Relaxed structures: Ge3Si5

One point defect at a time was put into Ge3Si5: Si vacancy (site 3 of 3); Ge vacancy (next to 1 Ge and 3 Si); Si-on-Ge antisite (next to 1 Ge and 3 Si). The perfect cell has 32 atoms. Its lattice was held, and the atoms relaxed.

A neutral Si vacancy (site 3 of 3) in Ge3Si5 (Cmm2), 32-atom cell, relaxed in r2SCAN (VASP):
{"group": "C2", "cell": {"a": 15.604, "b": 11.035, "c": 11.037, "beta": 134.98}, "sites": [["Ge", "4c", 0.0967, 0.9018, 0.2298], ["Ge", "4c", 0.1214, 0.3717, 0.248], ["Ge", "4c", 0.128, 0.3787, 0.7542], ["Ge", "4c", 0.1311, 0.8682, 0.7506], ["Ge", "4c", 0.2326, 0.764, 0.2343], ["Ge", "4c", 0.2335, 0.2301, 0.232], ["Si", "2a", 0, 0.5023, 0], ["Si", "2b", 0, 0.0028, 0.5], ["Si", "2b", 0, 0.5026, 0.5], ["Si", "4c", 0.0001, 0.7485, 0.7445], ["Si", "4c", 0.0009, 0.2456, 0.2574], ["Si", "4c", 0.1039, 0.1023, 0.9668], ["Si", "4c", 0.1206, 0.6278, 0.9945], ["Si", "4c", 0.1281, 0.6207, 0.5017], ["Si", "4c", 0.1319, 0.1311, 0.5124], ["Si", "4c", 0.2479, 0.0027, 0.5032], ["Si", "4c", 0.2494, 0.0016, 0.9925]]}

A neutral Si vacancy (site 3 of 3) in Ge3Si5 (Cmm2), 32-atom cell, relaxed in PBEsol (GPAW):
{"group": "C2", "cell": {"a": 15.622, "b": 11.051, "c": 11.053, "beta": 134.96}, "sites": [["Ge", "4c", 0.0915, 0.9069, 0.2231], ["Ge", "4c", 0.1213, 0.371, 0.2483], ["Ge", "4c", 0.1288, 0.3789, 0.7552], ["Ge", "4c", 0.1323, 0.8668, 0.7508], ["Ge", "4c", 0.2299, 0.7667, 0.2323], ["Ge", "4c", 0.2307, 0.2274, 0.2288], ["Si", "2a", 0, 0.5025, 0], ["Si", "2b", 0, 0.0028, 0.5], ["Si", "2b", 0, 0.503, 0.5], ["Si", "4c", 0.0004, 0.7492, 0.2561], ["Si", "4c", 0.0005, 0.2443, 0.2573], ["Si", "4c", 0.0991, 0.0973, 0.9633], ["Si", "4c", 0.1203, 0.6286, 0.994], ["Si", "4c", 0.1288, 0.6206, 0.5021], ["Si", "4c", 0.1329, 0.1321, 0.5145], ["Si", "4c", 0.2468, 0.0025, 0.5022], ["Si", "4c", 0.2485, 0.0023, 0.9912]]}

A neutral Ge vacancy (next to 1 Ge and 3 Si) in Ge3Si5 (Cmm2), 32-atom cell, relaxed in r2SCAN (VASP):
31
Lattice="-7.8018 0 -5.5174 7.8018 0 -5.5174 0 -7.8069 -5.5174" pbc="T T T"
Ge 0.02 -3.955 -13.759
Si 0.023 -5.88 -12.325
Si 3.881 -5.848 -12.338
Si -5.838 -6.259 -11.156
Si -2.004 -5.869 -11.065
Si 1.956 -5.72 -10.983
Ge -5.826 -4.186 -9.688
Ge -1.973 -3.902 -9.671
Ge 5.829 -3.905 -9.671
Ge 1.976 -3.621 -9.688
Ge -1.644 0 -9.658
Ge -3.76 0 -8.324
Si -3.916 -3.96 -8.244
Ge 0.02 -3.851 -8.241
Si 3.886 -3.847 -8.244
Ge 3.434 0 -8.181
Si 0.383 0 -8.14
Si 0.014 -5.902 -6.945
Si 3.896 -5.852 -6.95
Si -3.906 -1.954 -6.95
Si 3.881 -1.959 -6.821
Si 0.023 -1.927 -6.808
Si -1.895 -5.874 -5.55
Si 5.907 -1.933 -5.55
Si -5.838 -1.547 -5.638
Si 1.956 -2.087 -5.466
Si -2.004 -1.937 -5.547
Ge 1.928 0 -4.153
Ge -2.215 0 -4.139
Si -0.138 0 -2.808
Si 0.014 -1.905 -1.428

A neutral Ge vacancy (next to 1 Ge and 3 Si) in Ge3Si5 (Cmm2), 32-atom cell, relaxed in PBEsol (GPAW):
31
Lattice="-7.8108 0 -5.5255 7.8108 0 -5.5255 0 -7.8206 -5.5255" pbc="T T T"
Ge 0.03 -3.968 -13.774
Si 3.882 -5.867 -12.354
Si 0.026 -5.903 -12.339
Si -5.844 -6.365 -11.157
Si -2.014 -5.883 -11.085
Si 1.959 -5.708 -10.99
Ge -5.832 -4.243 -9.712
Ge -1.974 -3.909 -9.682
Ge 5.836 -3.912 -9.682
Ge 1.979 -3.577 -9.712
Ge -1.606 0 -9.67
Si -3.928 -3.973 -8.251
Si 3.883 -3.848 -8.251
Ge -3.744 0 -8.35
Ge 0.03 -3.853 -8.249
Si 0.448 0 -8.165
Ge 3.37 0 -8.209
Si 0.026 -5.922 -6.956
Si 3.887 -5.867 -6.961
Si -3.924 -1.954 -6.961
Si 3.882 -1.953 -6.828
Si 0.026 -1.918 -6.813
Si -1.89 -5.887 -5.564
Si -2.014 -1.938 -5.56
Si 5.921 -1.933 -5.564
Si -5.844 -1.456 -5.632
Si 1.959 -2.112 -5.465
Ge 1.93 0 -4.16
Ge -2.258 0 -4.141
Si -0.158 0 -2.822
Si 0.026 -1.899 -1.431

A neutral Si-on-Ge antisite (next to 1 Ge and 3 Si) in Ge3Si5 (Cmm2), 32-atom cell, relaxed in r2SCAN (VASP):
32
Lattice="-7.8018 0 -5.5174 7.8018 0 -5.5174 0 -7.8069 -5.5174" pbc="T T T"
Ge 0.002 -3.9 -13.759
Si 0.004 -5.879 -12.406
Si -3.904 -5.839 -12.394
Si -1.948 -5.858 -11.066
Si 1.95 -5.851 -11.064
Si -5.851 -5.885 -11.043
Ge -5.829 -3.911 -9.671
Ge -1.973 -3.904 -9.672
Ge 1.973 -3.896 -9.671
Ge -1.92 0 -9.673
Si 0.029 0 -8.268
Ge 3.87 0 -8.266
Si -3.903 -3.901 -8.244
Ge 0.002 -3.906 -8.242
Si 3.898 -3.906 -8.244
Ge -3.896 0 -8.246
Si 0.003 -5.881 -6.877
Si -3.905 -5.838 -6.888
Si -3.904 -1.968 -6.877
Si 3.897 -1.969 -6.888
Si -7.799 -1.926 -6.877
Si 0.004 -1.928 -6.888
Si -1.953 -5.857 -5.549
Si 1.95 -1.956 -5.546
Si -5.851 -1.922 -5.525
Si -1.948 -1.949 -5.549
Si 5.849 -1.949 -5.549
Ge -1.973 -3.903 -4.154
Si -5.871 0 -4.152
Ge -1.936 0 -4.154
Ge 1.928 0 -4.154
Si -0.004 0 -2.73

A neutral Si-on-Ge antisite (next to 1 Ge and 3 Si) in Ge3Si5 (Cmm2), 32-atom cell, relaxed in PBEsol (GPAW):
32
Lattice="-7.8108 0 -5.5255 7.8108 0 -5.5255 0 -7.8206 -5.5255" pbc="T T T"
Ge 0.002 -3.907 -13.778
Si 0.005 -5.892 -12.424
Si -3.909 -5.848 -12.411
Si -5.858 -5.898 -11.06
Si -1.95 -5.868 -11.086
Si 1.953 -5.861 -11.082
Ge -5.836 -3.919 -9.686
Ge -1.975 -3.91 -9.686
Ge 1.975 -3.902 -9.686
Ge -1.922 0 -9.687
Si -3.908 -3.908 -8.253
Ge 0.002 -3.913 -8.253
Si 3.903 -3.913 -8.253
Ge -3.9 0 -8.257
Si 0.032 0 -8.279
Ge 3.874 0 -8.278
Si 0.003 -5.893 -6.885
Si -3.91 -5.846 -6.898
Si -3.909 -1.973 -6.885
Si 3.901 -1.974 -6.898
Si -7.807 -1.927 -6.885
Si 0.005 -1.928 -6.898
Si -1.955 -5.868 -5.56
Si -1.95 -1.953 -5.56
Si 1.953 -1.96 -5.557
Si 5.856 -1.953 -5.56
Si -5.858 -1.923 -5.534
Ge -1.975 -3.91 -4.16
Si -5.88 0 -4.161
Ge -1.939 0 -4.16
Ge 1.93 0 -4.161
Si -0.005 0 -2.73
